Crystal record: Nb6RuIn (Pm-3)

The starting structure is a calculated one, made by putting other elements into a structure from the Materials Project or the Crystallography Open Database and relaxing it with the learned potential PET-OMat.

How was it computed?
The geometry is from r2SCAN (our DFT code, 500 eV cutoff) under symmetry constraints. Values from the hybrid HSE06 (our DFT code) and PBEsol (our DFT code) follow a separate relaxation.

Computing times, on virtual CPUs of a shared AMD EPYC server
Method | k-points | One run
r2SCAN (our DFT code) | 7×7×7 | 34 s on 1 CPU
PBEsol (our DFT code) | 7×7×7 | 19 s on 1 CPU
SCAN (VASP) | 7×7×7 | not given
TM (VASP) | 7×7×7 | not given
HSE06 (our DFT code) | 6×6×6 | 42 s on 4 CPUs
HSEsol (our DFT code) | 6×6×6 | 42 s on 4 CPUs
PBEsol+DMFT (w2dynamics) | 8×8×8 | not given
One run is the wall time to compute the 8-atom cell from scratch, at fixed geometry with those k-points, plus any analysis of its bands, orbitals and charges, which differs between methods. DMFT's k-points and times are for primitive cells, which can have fewer atoms, and one run covers its bands and all the iterations of its loop.

The resistivity is only the part that phonons cause in a perfect, ordered crystal, by the Boltzmann equation with harmonic phonons and no thermal expansion. In tests, half of 74 compounds measured 1.1 to 2 times r2SCAN's value, or 1.2 to 2.1 times PBEsol's, in part from their defects. A quarter measured more, carbides often several times as much, and a few about a third less than was computed. With a mean free path under about 3 nm a real metal's resistivity begins to saturate. That is left out, and may be why PBEsol puts titanium's and vanadium's about 25% high. Vanadium's is 60% high in r2SCAN, which makes its coupling too strong. HSE06 tends to make a metal's bands too wide and its moments too large, so a GGA is often nearer to measurement.

Where are the atoms?
Cubic, Pm-3 (No. 200), with a = 5.218 Å
Nb 6f (0, 1/2, 0.241)
Ru 1a (0, 0, 0)
In 1b (1/2, 1/2, 1/2)

What is known of its stability?
At 0 K, r2SCAN finds no imaginary vibration in a supercell of 64 atoms.

What does the calculation predict?
Property | r2SCAN | HSE06 | PBEsol
Formation energy (eV/atom) | −0.155 | −0.176 | −0.119
Volume per atom (Å³) | 17.76 | 17.52 | 17.34
Resistivity from phonons at 300 K (mean over directions), in μΩ cm | 58.4 | n/a | 49.7
Bulk modulus (GPa) | n/a | 199 | 196

It has no band gap in r2SCAN, and the states at the Fermi level are mainly Nb d. It has none in HSE06 or HSEsol either. Dynamical mean-field theory (PBEsol+DMFT in w2dynamics; U = 3 eV and J = 0.48 eV on Nb d; U = 4.7 eV and J = 0.62 eV on Ru d) describes the paramagnet at 600 K. Such results depend on U and J. The paramagnet is a Fermi liquid. It has a mass enhancement of 1.1 and no large unscreened d moment.